HfTh3Pd12 (P-3m1)

HfTh3Pd12 was built from ThPd3 (P63/mmc) by replacing 25% of the Th by Hf in an ordered pattern.

How was it computed?
The geometry is from r2SCAN (500 eV cutoff) under symmetry constraints. Values from PBEsol and the machine-learned potential MACE-MPA-0 follow a separate relaxation.

Computing times, on virtual CPUs of a shared Intel Xeon (Granite Rapids) server
Method | k-points | One run
r2SCAN | 6×6×3 | 1.7 min on 2 CPUs
PBEsol | 6×6×3 | 2.1 min on 1 CPU
MACE-MPA-0 | n/a | under 1 s on 1 CPU
One run is the wall time to compute the 16-atom cell from scratch, at fixed geometry with those k-points, plus any analysis of its bands, orbitals and charges, which differs between methods.

The density of states is a broadened average over interpolated bands, and can be 20% or more from the value at the Fermi level itself.

Where are the atoms?
The crystal is trigonal (P-3m1). Its primitive cell in POSCAR format:
HfTh3Pd12
1.0
5.8157 0 0
-2.9078 5.0365 0
0 0 9.7156
Pd Hf Th
12 1 3
Direct
0.171 0.829 0.7416
0.6581 0.829 0.7416
0 0.5 0
0.5 0.5 0
0.829 0.6581 0.2584
0.3419 0.171 0.2584
0.171 0.3419 0.7416
0.5 0.5 0.5
0.5 0 0.5
0.829 0.171 0.2584
0.5 0 0
0 0.5 0.5
0 0 0.5
0.6667 0.3333 0.7448
0.3333 0.6667 0.2552
0 0 0

What does the calculation predict?
Property | Method and value
Formation energy (eV/atom) | r2SCAN gives −0.932, PBEsol gives −0.922, MACE-MPA-0 gives −0.924
Volume per atom (Å³) | r2SCAN gives 17.79, PBEsol gives 17.31, MACE-MPA-0 gives 18.06
Bulk modulus (GPa) | MACE-MPA-0 gives 157
Density of states within 0.4 eV of E_F (states/eV per atom) | r2SCAN gives 0.21, PBEsol gives 0.22

It has no band gap in r2SCAN, and the states at the Fermi level are mainly Th d, Pd d and Hf d.

What is known of its stability?
At 0 K, MACE-MPA-0 finds no imaginary vibration in a supercell of 64 atoms. Its r2SCAN energy of mixing from ThPd3 and HfPd3 in the P63/mmc structure is +9 meV/atom.